Relaxed structures: Hf4TiS4Se6

In Hf4TiS4Se6, every Ti atom was replaced by V, Sn or W. Each began in the structure of Hf4TiS4Se6, and the atoms and the lattice relaxed within its symmetry.

Hf4TiS4Se6 (P3m1), relaxed in vdW-DF3-opt1 (Quantum ESPRESSO):
{"group": "P3m1", "cell": {"a": 3.631, "c": 29.757}, "sites": [["Hf", "1a", 0, 0, 0.0037], ["Hf", "1a", 0, 0, 0.4011], ["Hf", "1a", 0, 0, 0.6017], ["Hf", "1a", 0, 0, 0.7946], ["S", "1b", "1/3", "2/3", 0.0514], ["S", "1b", "1/3", "2/3", 0.6501], ["S", "1c", "2/3", "1/3", 0.5533], ["S", "1c", "2/3", "1/3", 0.747], ["Se", "1b", "1/3", "2/3", 0.2486], ["Se", "1b", "1/3", "2/3", 0.4551], ["Se", "1b", "1/3", "2/3", 0.8493], ["Se", "1c", "2/3", "1/3", 0.1492], ["Se", "1c", "2/3", "1/3", 0.3471], ["Se", "1c", "2/3", "1/3", 0.949], ["Ti", "1a", 0, 0, 0.1989]]}

Hf4TiS4Se6 (P3m1), relaxed in r2SCAN+rVV10 (VASP):
{"group": "P3m1", "cell": {"a": 3.663, "c": 30.241}, "sites": [["Hf", "1a", 0, 0, 0.0035], ["Hf", "1a", 0, 0, 0.4015], ["Hf", "1a", 0, 0, 0.6019], ["Hf", "1a", 0, 0, 0.7942], ["S", "1b", "1/3", "2/3", 0.0497], ["S", "1b", "1/3", "2/3", 0.6487], ["S", "1c", "2/3", "1/3", 0.555], ["S", "1c", "2/3", "1/3", 0.7481], ["Se", "1b", "1/3", "2/3", 0.2477], ["Se", "1b", "1/3", "2/3", 0.4542], ["Se", "1b", "1/3", "2/3", 0.8476], ["Se", "1c", "2/3", "1/3", 0.1501], ["Se", "1c", "2/3", "1/3", 0.3489], ["Se", "1c", "2/3", "1/3", 0.9502], ["Ti", "1a", 0, 0, 0.1989]]}

Hf4WS4Se6 (P3m1), unstable to distortion according to a learned potential, relaxed in vdW-DF3-opt1 (Quantum ESPRESSO):
{"group": "P3m1", "cell": {"a": 3.602, "c": 29.815}, "sites": [["Hf", "1a", 0, 0, 0.004], ["Hf", "1a", 0, 0, 0.4009], ["Hf", "1a", 0, 0, 0.6016], ["Hf", "1a", 0, 0, 0.7946], ["S", "1b", "1/3", "2/3", 0.0523], ["S", "1b", "1/3", "2/3", 0.6503], ["S", "1c", "2/3", "1/3", 0.5527], ["S", "1c", "2/3", "1/3", 0.7467], ["Se", "1b", "1/3", "2/3", 0.2503], ["Se", "1b", "1/3", "2/3", 0.455], ["Se", "1b", "1/3", "2/3", 0.8497], ["Se", "1c", "2/3", "1/3", 0.1477], ["Se", "1c", "2/3", "1/3", 0.3463], ["Se", "1c", "2/3", "1/3", 0.9491], ["W", "1a", 0, 0, 0.199]]}

Hf4WS4Se6 (P3m1), unstable to distortion according to a learned potential, relaxed in r2SCAN+rVV10 (VASP):
{"group": "P3m1", "cell": {"a": 3.63, "c": 30.323}, "sites": [["Hf", "1a", 0, 0, 0.0038], ["Hf", "1a", 0, 0, 0.4012], ["Hf", "1a", 0, 0, 0.6017], ["Hf", "1a", 0, 0, 0.7943], ["S", "1b", "1/3", "2/3", 0.0505], ["S", "1b", "1/3", "2/3", 0.649], ["S", "1c", "2/3", "1/3", 0.5544], ["S", "1c", "2/3", "1/3", 0.7479], ["Se", "1b", "1/3", "2/3", 0.2489], ["Se", "1b", "1/3", "2/3", 0.4541], ["Se", "1b", "1/3", "2/3", 0.848], ["Se", "1c", "2/3", "1/3", 0.1488], ["Se", "1c", "2/3", "1/3", 0.3481], ["Se", "1c", "2/3", "1/3", 0.9503], ["W", "1a", 0, 0, 0.1989]]}
